PtPdHgIn (Pmmm)

This crystal was modelled from PtPdAgIn (Pmmm) by replacing Ag by Hg. Relaxed with r2SCAN (GPAW) in place of r2SCAN (VASP), this cell has proportions that differ by 2%, so its geometry is uncertain.

Method
The geometry is from r2SCAN (VASP, 450 eV cutoff) under symmetry constraints. Single-point runs followed with the hybrid HSE06 (VASP). Values from PBEsol (GPAW) and the machine-learned potential PET-OMAD-S follow a separate relaxation.

Computing times, on virtual CPUs of a shared Intel Xeon server
Method | k-points | One run
r2SCAN (VASP) | 10×9×9 | not given
r2SCAN (GPAW) | 10×9×9 | 2.2 min on 8 CPUs
PBEsol (GPAW) | 10×9×9 | 2.5 min on 2 CPUs
r2SCAN+rVV10 (VASP) | 10×9×9 | not given
HSE06 (VASP) | 8×8×8 | not given
PET-OMAD-S | n/a | under 1 s on 1 CPU
PBEsol+DMFT (w2dynamics) | 12×10×10 | not given
One run is the wall time to compute the 4-atom cell from scratch, at fixed geometry with those k-points, plus any analysis of its bands, orbitals and charges, which differs between methods. HSE06 (VASP) takes its exact exchange from every second k-point along each axis. DMFT's k-points and times are for primitive cells, which can have fewer atoms, and one run covers its bands and all the iterations of its loop.

The Fermi velocity is from interpolated bands, which at times puts it 10 to 20% too low. HSE06 tends to make a metal's bands too wide and its moments too large, so a GGA is often nearer to measurement. The density of states is a broadened average over interpolated bands, and can be 20% or more from the value at the Fermi level itself.

Structure
The crystal is orthorhombic (Pmmm). Its primitive cell in POSCAR format:
PtPdHgIn
1.0
3.7075 0 0
0 4.3303 0
0 0 4.3953
Pd Hg In Pt
1 1 1 1
Direct
0 0 0
0.5 0.5 0
0.5 0 0.5
0 0.5 0.5

Properties
Property | r2SCAN | HSE06 | PBEsol | PET-OMAD-S
Formation energy (eV/atom) | −0.304 | n/a | −0.322 | −0.312
Volume per atom (Å³) | 17.64 | n/a | 17.18 | 17.06
Bulk modulus (GPa) | n/a | n/a | n/a | 147
Density of states at E_F (states/eV per atom) | 0.42 | 0.30 | 0.43 | n/a
Mean Fermi velocity (10⁵ m/s) | 7.2 | 9.4 | 6.8 | n/a

It has no band gap in r2SCAN, and the states at the Fermi level are mainly Pt d and Pd d. It has none in HSE06 either. Dynamical mean-field theory (PBEsol+DMFT in w2dynamics; U = 5.1 eV and J = 0.7 eV on Pd d) describes the paramagnet at 600 K. Such results depend on U and J. The paramagnet is a Fermi liquid. It has a mass enhancement of 1.0 and no large unscreened d moment.

Stability
At 0 K, PET-OMAD-S finds no imaginary vibration in a supercell of 32 atoms.